Relaxed structures: GeSi2O6

In GeSi2O6, every Si atom was replaced by C, Zr or Hf. Each began in the structure of GeSi2O6, and the atoms and the lattice relaxed within its symmetry.

GeZr2O6 (C2), relaxed in PBE (VASP):
{"group": "C2", "cell": {"a": 9.872, "b": 6.1, "c": 6.39, "beta": 92.8}, "sites": [["Ge", "2a", 0, 0.5082, 0], ["O", "4c", 0.0598, 0.3437, 0.7973], ["O", "4c", 0.1338, 0.6744, 0.1007], ["O", "4c", 0.204, 0.9833, 0.4991], ["Zr", "4c", 0.2297, 0.2445, 0.6749]]}
